Relaxed structures: Ga2S2Te

In Ga2S2Te, one Ga atom in 12 was replaced by B, V or Ir. All runs used one cell of 30 atoms, in which the atoms and the lattice relaxed.

Ga2S2Te (I41md), relaxed in PBEsol:
{"group": "I4_1md", "cell": {"a": 7.067, "c": 10.101}, "sites": [["Ga", "8b", 0, 0.2774, 0.25], ["S", "8b", 0, 0.2431, 0.0244], ["Te", "4a", 0, 0, 0.4129]]}

Ga2S2Te (I41md), relaxed in HSEsol:
{"group": "I4_1md", "cell": {"a": 7.053, "c": 10.118}, "sites": [["Ga", "8b", 0, 0.2778, 0.2498], ["S", "8b", 0, 0.2412, 0.026], ["Te", "4a", 0, 0, 0.41]]}

B substituting for Ga in Ga2S2Te (I41md), 1 in 12, relaxed in PBEsol:
30
Lattice="0 6.9547 -0.1081 7.045 0 0 -3.5225 -3.2441 -14.9127" pbc="T T T"
Ga 3.522 2.133 -14.933
B 3.522 -1.865 -14.837
Te 0 0.252 -14.224
S 3.522 -1.544 -12.949
S 3.522 1.891 -12.658
Ga -1.945 0.159 -12.569
Ga 1.945 0.159 -12.569
Te 0 3.494 -11.748
S -1.729 0.044 -10.286
S 1.729 0.044 -10.286
Ga 0 -1.504 -10.011
Ga 0 1.602 -10.035
Te 3.522 3.553 -9.173
S 0 1.867 -7.762
S 0 -1.658 -7.72
Ga -1.568 3.589 -7.528
Ga 1.568 3.589 -7.528
Te 3.522 0.104 -6.628
S 1.793 3.614 -5.247
S 5.252 3.614 -5.247
Ga 3.522 2.063 -4.995
Ga 3.522 5.169 -5.018
Te 0 0.112 -4.159
S 3.522 1.887 -2.709
S 3.522 5.446 -2.737
Ga 1.922 0.201 -2.472
Ga 5.123 0.201 -2.472
Te 0 3.189 -1.385
S 1.546 0.212 -0.197
S 5.499 0.212 -0.197

B substituting for Ga in Ga2S2Te (I41md), 1 in 12, relaxed in r2SCAN:
30
Lattice="0 7.0218 -0.0972 7.1217 0 0 -3.5608 -3.3017 -15.1099" pbc="T T T"
Ga 3.561 2.142 -15.124
B 3.561 -1.893 -15.045
Te 0 0.229 -14.35
S 3.561 -1.564 -13.144
S 3.561 1.856 -12.852
Ga -1.973 0.131 -12.728
Ga 1.973 0.131 -12.728
Te 0 3.539 -11.838
S -1.721 0.04 -10.443
S 1.721 0.04 -10.443
Ga 0 1.611 -10.166
Ga 0 -1.513 -10.133
Te 3.561 3.581 -9.237
S 0 1.899 -7.89
S 0 -1.711 -7.842
Ga -1.58 3.611 -7.619
Ga 1.58 3.611 -7.619
Te 3.561 0.085 -6.659
S 1.839 3.628 -5.337
S 5.282 3.628 -5.337
Ga 3.561 2.068 -5.057
Ga 3.561 5.193 -5.065
Te 0 0.077 -4.144
S 3.561 1.86 -2.772
S 3.561 5.498 -2.781
Ga 1.951 0.182 -2.494
Ga 5.17 0.182 -2.494
Te 0 3.255 -1.383
S 1.547 0.217 -0.22
S 5.575 0.217 -0.22

B substituting for Ga in Ga2S2Te (I41md), 1 in 12, relaxed in HSEsol:
30
Lattice="0 6.9374 -0.1034 7.0343 0 0 -3.5172 -3.2463 -14.9422" pbc="T T T"
Ga 3.517 2.127 -14.958
B 3.517 -1.859 -14.875
Te 0 0.234 -14.216
S 3.517 -1.542 -12.988
S 3.517 1.859 -12.701
Ga -1.946 0.142 -12.59
Ga 1.946 0.142 -12.59
Te 0 3.493 -11.736
S -1.712 0.044 -10.321
S 1.712 0.044 -10.321
Ga 0 1.596 -10.055
Ga 0 -1.496 -10.025
Te 3.517 3.544 -9.159
S 0 1.871 -7.795
S 0 -1.672 -7.749
Ga -1.563 3.575 -7.539
Ga 1.563 3.575 -7.539
Te 3.517 0.096 -6.609
S 1.805 3.597 -5.272
S 5.23 3.597 -5.272
Ga 3.517 2.052 -5.001
Ga 3.517 5.145 -5.02
Te 0 0.095 -4.127
S 3.517 5.438 -2.753
S 3.517 1.863 -2.731
Ga 1.923 0.195 -2.47
Ga 5.111 0.195 -2.47
Te 0 3.198 -1.369
S 1.533 0.211 -0.211
S 5.501 0.211 -0.211

B substituting for Ga in Ga2S2Te (I41md), 1 in 12, relaxed in HSE06:
30
Lattice="0 7.0294 -0.1094 7.1384 0 0 -3.5692 -3.2802 -15.1796" pbc="T T T"
Ga 3.569 2.168 -15.195
B 3.569 -1.871 -15.119
Te 0 0.249 -14.411
S 3.569 -1.545 -13.221
S 3.569 1.868 -12.921
Ga -1.977 0.144 -12.796
Ga 1.977 0.144 -12.796
Te 0 3.541 -11.895
S -1.718 0.046 -10.507
S 1.718 0.046 -10.507
Ga 0 -1.512 -10.187
Ga 0 1.618 -10.22
Te 3.569 3.594 -9.272
S 0 5.319 -8.001
S 0 1.917 -7.941
Ga -1.584 3.625 -7.663
Ga 1.584 3.625 -7.663
Te 3.569 0.102 -6.677
S 1.851 3.65 -5.377
S 5.287 3.65 -5.377
Ga 3.569 2.088 -5.081
Ga 3.569 5.217 -5.1
Te 0 0.102 -4.15
S 3.569 1.875 -2.791
S 3.569 5.531 -2.814
Ga 1.954 0.203 -2.503
Ga 5.184 0.203 -2.503
Te 0 3.245 -1.367
S 1.536 0.222 -0.225
S 5.602 0.222 -0.225

V substituting for Ga in Ga2S2Te (I41md), 1 in 12, spin-polarized, relaxed in PBEsol:
30
Lattice="0 7.0903 0.0148 7.061 0 0 -3.5305 -3.5771 -15.1674" pbc="T T T"
Ga 3.53 1.943 -15.117
Te 0 -0.029 -14.279
S 3.53 -1.7 -12.937
S 3.53 1.717 -12.839
Ga -1.954 -0.005 -12.629
Ga 1.954 -0.005 -12.629
Te 0 3.54 -11.736
S -1.715 -0.012 -10.345
S 1.715 -0.012 -10.345
Ga 0 -1.587 -10.105
Ga 0 1.564 -10.101
Te 3.53 3.533 -9.22
S 0 -1.841 -7.826
S 0 1.811 -7.82
Ga -1.572 3.53 -7.573
Ga 1.572 3.53 -7.573
Te 3.53 -0.016 -6.694
S 1.813 3.527 -5.292
S 5.248 3.527 -5.292
Ga 3.53 1.951 -5.054
Ga 3.53 5.101 -5.047
Te 0 0.013 -4.207
S 3.53 1.687 -2.776
S 3.53 5.338 -2.765
Ga 1.952 -0.03 -2.552
Ga 5.109 -0.03 -2.552
Te 0 3.543 -1.577
S 1.722 0.002 -0.256
S 5.339 0.002 -0.256
V 0 1.49 -0.008

V substituting for Ga in Ga2S2Te (I41md), 1 in 12, spin-polarized, relaxed in r2SCAN:
30
Lattice="0 7.1656 0.0242 7.1404 0 0 -3.5702 -3.6348 -15.3894" pbc="T T T"
V 3.57 -2.133 -15.375
Ga 3.57 1.934 -15.353
Te 0 -0.042 -14.416
S 3.57 -1.705 -13.102
S 3.57 1.699 -13.068
Ga -1.984 -0.013 -12.798
Ga 1.984 -0.013 -12.798
Te 0 3.576 -11.844
S -1.708 -0.012 -10.515
S 1.708 -0.012 -10.515
Ga 0 -1.6 -10.249
Ga 0 1.575 -10.238
Te 3.57 3.561 -9.293
S 0 1.849 -7.956
S 0 5.272 -7.946
Ga -1.583 3.56 -7.677
Ga 1.583 3.56 -7.677
Te 3.57 -0.022 -6.744
S 1.861 3.556 -5.395
S 5.28 3.556 -5.395
Ga 3.57 1.968 -5.127
Ga 3.57 5.142 -5.118
Te 0 0.002 -4.205
S 3.57 1.669 -2.849
S 3.57 5.41 -2.836
Ga 1.985 -0.043 -2.588
Ga 5.155 -0.043 -2.588
Te 0 3.587 -1.572
S 1.727 -0.03 -0.296
S 5.413 -0.03 -0.296

V substituting for Ga in Ga2S2Te (I41md), 1 in 12, spin-polarized, relaxed in HSEsol:
30
Lattice="0 7.0813 0.0196 7.0541 0 0 -3.527 -3.5829 -15.207" pbc="T T T"
Ga 3.527 1.921 -15.169
Te 0 -0.034 -14.272
S 3.527 -1.696 -12.941
S 3.527 1.692 -12.902
Ga -1.957 -0.012 -12.652
Ga 1.957 -0.012 -12.652
Te 0 3.536 -11.728
S -1.698 -0.01 -10.385
S 1.698 -0.01 -10.385
Ga 0 -1.582 -10.127
Ga 0 1.561 -10.121
Te 3.527 3.528 -9.209
S 0 1.821 -7.855
S 0 5.225 -7.844
Ga -1.567 3.522 -7.589
Ga 1.567 3.522 -7.589
Te 3.527 -0.019 -6.683
S 1.828 3.517 -5.323
S 5.227 3.517 -5.323
Ga 3.527 1.946 -5.065
Ga 3.527 5.087 -5.059
Te 0 0.012 -4.177
S 3.527 1.663 -2.802
S 3.527 5.34 -2.792
Ga 1.957 -0.039 -2.555
Ga 5.097 -0.039 -2.555
Te 0 3.56 -1.585
S 1.717 -0.026 -0.276
S 5.337 -0.026 -0.276
V 0 1.497 -0.001

V substituting for Ga in Ga2S2Te (I41md), 1 in 12, spin-polarized, relaxed in HSE06:
30
Lattice="0 7.1873 0.0268 7.1591 0 0 -3.5795 -3.6513 -15.4834" pbc="T T T"
V 3.58 -2.15 -15.462
Ga 3.58 1.926 -15.447
Te 0 -0.048 -14.481
S 3.58 -1.7 -13.183
S 3.58 1.694 -13.157
Ga -1.988 -0.014 -12.872
Ga 1.988 -0.014 -12.872
Te 0 3.586 -11.892
S -1.703 -0.012 -10.587
S 1.703 -0.012 -10.587
Ga 0 -1.606 -10.31
Ga 0 1.58 -10.296
Te 3.58 3.568 -9.33
S 0 1.863 -8.011
S 0 5.277 -8.002
Ga -1.588 3.569 -7.722
Ga 1.588 3.569 -7.722
Te 3.58 -0.023 -6.766
S 1.875 3.566 -5.437
S 5.284 3.566 -5.437
Ga 3.58 1.973 -5.159
Ga 3.58 5.157 -5.148
Te 0 -0.003 -4.218
S 3.58 1.662 -2.877
S 3.58 5.435 -2.862
Ga 1.989 -0.045 -2.609
Ga 5.17 -0.045 -2.609
Te 0 3.589 -1.558
S 1.721 -0.037 -0.312
S 5.438 -0.037 -0.312

Ir substituting for Ga in Ga2S2Te (I41md), 1 in 12, relaxed in PBEsol:
30
Lattice="0 7.0169 -0.0887 7.0137 0 0 -3.5069 -3.32 -15.0327" pbc="T T T"
Ga 3.507 2.144 -15.053
Te 0 0.154 -14.234
S 3.507 -1.72 -12.905
S 3.507 1.767 -12.79
Ga -1.964 0.011 -12.584
Ga 1.964 0.011 -12.584
Te 0 3.517 -11.748
S -1.723 0.02 -10.295
S 1.723 0.02 -10.295
Ga 0 1.586 -10.073
Ga 0 -1.538 -10.025
Te 3.507 3.545 -9.223
S 0 1.851 -7.796
S 0 5.291 -7.828
Ga -1.565 3.575 -7.562
Ga 1.565 3.575 -7.562
Te 3.507 0.059 -6.628
S 1.789 3.593 -5.278
S 5.225 3.593 -5.278
Ga 3.507 2.032 -5.007
Ga 3.507 5.16 -5.025
Te 0 0.112 -4.187
S 3.507 1.832 -2.726
S 3.507 5.42 -2.743
Ga 1.913 0.13 -2.48
Ga 5.101 0.13 -2.48
Te 0 3.669 -1.938
S 1.575 0.218 -0.201
S 5.439 0.218 -0.201
Ir 0 1.847 -0.192

Ir substituting for Ga in Ga2S2Te (I41md), 1 in 12, relaxed in HSEsol:
30
Lattice="0 7.0014 -0.0947 7.0116 0 0 -3.5058 -3.2999 -15.0454" pbc="T T T"
Ga 3.506 2.161 -15.077
Te 0 0.161 -14.21
S 3.506 -1.709 -12.928
S 3.506 1.743 -12.835
Ga -1.965 0.007 -12.593
Ga 1.965 0.007 -12.593
Te 0 3.519 -11.738
S -1.707 0.028 -10.324
S 1.707 0.028 -10.324
Ga 0 1.591 -10.089
Ga 0 -1.524 -10.033
Te 3.506 3.55 -9.204
S 0 5.273 -7.857
S 0 1.869 -7.826
Ga -1.561 3.574 -7.572
Ga 1.561 3.574 -7.572
Te 3.506 0.068 -6.609
S 1.804 3.593 -5.304
S 5.208 3.593 -5.304
Ga 3.506 2.038 -5.012
Ga 3.506 5.154 -5.038
Te 0 0.131 -4.153
S 3.506 5.431 -2.77
S 3.506 1.82 -2.744
Ga 1.919 0.136 -2.479
Ga 5.092 0.136 -2.479
Te 0 3.682 -1.918
S 1.562 0.208 -0.211
S 5.45 0.208 -0.211
Ir 0 1.841 -0.182
